Crystal record: B8N7P (Cm)

The starting structure is that of BN (F-43m), with 1/8 of the N replaced by P in one ordered arrangement.

Structure relaxed by PBE in the program VASP. Relaxed separately: the machine-learned potential PET-MAD-S 1.6.

Computing times, on virtual CPUs of a shared server
Method | k-points | One run
PBE (VASP) | 13×13×4 | 4.7 min on 2 CPUs
PET-MAD-S 1.6 | n/a | under 1 s on 1 CPU
One run is the wall time to compute the 16-atom cell from scratch, at fixed geometry with those k-points, plus any analysis of its bands, orbitals and charges, which differs between methods.

The formation energy's elemental references include orthorhombic P.

Band gap (eV): PBE gives 0.73
Formation energy (eV/atom): PBE gives −0.867, PET-MAD-S 1.6 gives −1.006
Volume per atom (Å³): PBE gives 6.62, PET-MAD-S 1.6 gives 6.52
Bulk modulus (GPa): PET-MAD-S 1.6 gives 327

In PBE the gap is indirect; the valence edge is mainly B p and P p; the conduction edge is mainly B p and N s. The tight-binding model GFN1-xTB disagrees on the band gap, giving 3.63 eV.

At 0 K, PET-MAD-S 1.6 finds no imaginary vibration in a supercell of 64 atoms.

The crystal is monoclinic (Cm). Its primitive cell in POSCAR format:
B8N7P
1.0
-4.4046 -1.3229 0
-4.4046 1.3229 0
1.6185 0 -9.0886
B N P
8 7 1
Direct
0.025 0.025 0.0056
0.5013 0.5013 0.2575
0.9982 0.9982 0.4997
0.7471 0.7471 0.6164
0.4927 0.4927 0.7427
0.2344 0.2344 0.8444
0.7505 0.7505 0.1506
0.2511 0.2511 0.3815
0.5722 0.5722 0.1052
0.0635 0.0635 0.3478
0.5594 0.5594 0.5901
0.3075 0.3075 0.7031
0.0563 0.0563 0.8328
0.3159 0.3159 0.2352
0.8112 0.8112 0.4692
0.8137 0.8137 0.9681